Ni4NbWAl6 (C2/m)

Ni4NbWAl6 was derived from Ti2TaAl3 (Cmmm) by replacing 50% of the Ta by W in an ordered pattern, then replacing Ta by Nb, then replacing Ti by Ni.

How was it computed?
r2SCAN: meta-GGA DFT (our DFT code), gave the structure
HSE06: hybrid DFT (our DFT code), relaxed for itself
PBEsol: plane-wave DFT (our DFT code), relaxed for itself

Computing times, on virtual CPUs of a shared AMD EPYC server
Method | k-points | One run
r2SCAN (our DFT code) | 6×6×6 | 1.7 min on 1 CPU
PBEsol (our DFT code) | 6×6×6 | 54 s on 1 CPU
r2SCAN (our DFT code, second run) | 6×6×6 | 3.1 min on 2 CPUs
MS-PBEl (VASP) | 6×6×6 | not given
HISS (our DFT code) | 6×6×6 | 78 s on 6 CPUs
HSE06 (our DFT code) | 6×6×6 | 2.7 min on 6 CPUs
One run is the wall time to compute the 12-atom cell from scratch, at fixed geometry with those k-points, plus any analysis of its bands, orbitals and charges, which differs between methods.

The properties listed below are for a state with no moment on Ni. HSE06 tends to make a metal's bands too wide and its moments too large, so a GGA is often nearer to measurement. The density of states is a broadened average over interpolated bands, and can be 20% or more from the value at the Fermi level itself.

Where are the atoms?
{"space_group": "C2/m (No. 12)", "abc_angstrom": [7.671, 7.133, 6.155], "angles": [90, 108.18, 90], "sites": [["Al", "4e", 0.25, 0.25, 0], ["Al", "8j", 0.086, 0.2423, 0.3438], ["Ni", "4i", 0.1658, 0, 0.6549], ["Ni", "4i", 0.3403, 0, 0.3556], ["W", "2a", 0, 0, 0], ["Nb", "2b", 0, 0.5, 0]]}

What does the calculation predict?
Formation energy (eV/atom): r2SCAN gives −0.373, HSE06 gives −0.400, PBEsol gives −0.364
Volume per atom (Å³): r2SCAN gives 13.33, HSE06 gives 13.34, PBEsol gives 13.25
Bulk modulus (GPa): HSE06 gives 166, PBEsol gives 168
Density of states within 0.4 eV of E_F (states/eV per atom): r2SCAN gives 0.54, HSE06 gives 0.36, PBEsol gives 0.59
Shear modulus (GPa): HSE06 gives 81, PBEsol gives 77
Debye temperature from elasticity (K): HSE06 gives 477, PBEsol gives 466

It has no band gap in r2SCAN, and the states at the Fermi level are mainly Ni d, W d and Nb d. It has none in HISS or HSE06 either.

What is known of its stability?
At 0 K, r2SCAN finds no imaginary vibration at the zone centre.